Relaxed structures: ZnCd5S4Te2

In ZnCd5S4Te2, every Zn atom was replaced by Mg or Hg. Each began in the structure of ZnCd5S4Te2, and the atoms and the lattice relaxed within its symmetry.

ZnCd5S4Te2 (P1), relaxed in r2SCAN+SOC:
12
Lattice="4.2533 -0.0226 -5.9695 4.2521 0.0221 5.9687 -2.1257 -6.4336 -3.008" pbc="T T T"
Cd 4.253 -4.15 -5.856
S 2 -4.247 -4.578
Cd 6.378 -2.386 -2.86
Cd 2.127 -2.307 -2.914
S 0.007 -2.172 -1.486
Te 4.256 -6.3 -1.438
S 4.247 -2.305 -1.429
Cd 4.245 -0.019 -0.247
Zn 4.256 -4.1 0.087
S 2.256 -4.217 1.373
Te 2.121 -0.02 1.56
Cd 2.131 -6.371 2.718

MgCd5S4Te2 (P1), relaxed in PBEsol:
12
Lattice="4.2588 -0.0088 -5.9871 4.2588 0.009 5.9871 -2.1296 -6.3998 -3.0031" pbc="T T T"
Cd 4.259 -4.121 -5.888
S 2.099 -4.227 -4.534
Cd 2.142 -2.29 -2.905
Cd 6.375 -2.327 -2.879
Te 4.262 -6.342 -1.453
S 0.002 -2.179 -1.518
S 4.256 -2.218 -1.477
Cd 4.271 -0.006 -0.236
Mg 4.259 -4.051 0.149
S 2.16 -4.222 1.447
Te 2.127 -0.016 1.524
Cd 4.247 0.006 5.749

MgCd5S4Te2 (P1), relaxed in r2SCAN:
12
Lattice="4.2968 -0.013 -6.029 4.2966 0.0131 6.0288 -2.1484 -6.465 -3.0283" pbc="T T T"
Cd 4.297 -4.164 -5.924
S 2.1 -4.269 -4.577
Cd 6.433 -2.354 -2.897
Cd 2.16 -2.316 -2.928
Te 4.299 -6.401 -1.469
S 4.293 -2.253 -1.48
S 0.003 -2.199 -1.524
Cd 4.305 -0.008 -0.241
Mg 4.297 -4.1 0.137
S 2.198 -4.256 1.447
Te 2.145 -0.012 1.541
Cd 2.14 -6.449 2.759

Cd5HgS4Te2 (P1), relaxed in PBEsol:
12
Lattice="4.2784 0.003 -6.0292 4.2781 -0.0027 6.029 -2.1392 -6.4245 -3.0114" pbc="T T T"
Cd 4.278 -4.109 -5.904
S 2.145 -4.237 -4.519
Cd 2.128 -6.419 -3.248
Cd 2.131 -2.314 -2.885
Cd 6.425 -2.294 -2.902
Te 0.001 -6.413 -1.469
S -0.002 -2.179 -1.506
S 4.28 -2.168 -1.526
Hg 4.278 -4.154 0.078
S 2.133 -4.236 1.511
Te 6.416 -0.031 1.521
Cd 2.15 -6.417 2.783

Cd5HgS4Te2 (P1), relaxed in r2SCAN:
12
Lattice="4.3251 0.0036 -6.0778 4.3249 -0.0036 6.0776 -2.1625 -6.4891 -3.035" pbc="T T T"
Cd 4.324 -4.148 -5.948
S 2.17 -4.278 -4.553
Cd 2.149 -6.483 -3.274
Cd 2.153 -2.34 -2.903
Cd 6.497 -2.316 -2.924
Te 0.002 -6.477 -1.481
S -0.002 -2.2 -1.516
S 4.327 -2.188 -1.54
Hg 4.326 -4.204 0.071
S 2.155 -4.277 1.524
Te 6.486 -0.035 1.531
Cd 2.176 -6.479 2.806

Cd5HgS4Te2 (P1), relaxed in r2SCAN+SOC:
12
Lattice="4.3201 0.0028 -6.0737 4.3199 -0.0028 6.0736 -2.16 -6.4851 -3.0338" pbc="T T T"
Cd 4.319 -4.146 -5.945
S 2.162 -4.275 -4.554
Cd 2.146 -6.48 -3.273
Cd 2.151 -2.339 -2.902
Cd 6.489 -2.318 -2.922
Te 0.001 -6.474 -1.479
S -0.002 -2.198 -1.514
S 4.322 -2.193 -1.535
Hg 4.321 -4.2 0.07
S 2.158 -4.273 1.518
Te 6.479 -0.029 1.533
Cd 2.174 -6.472 2.802
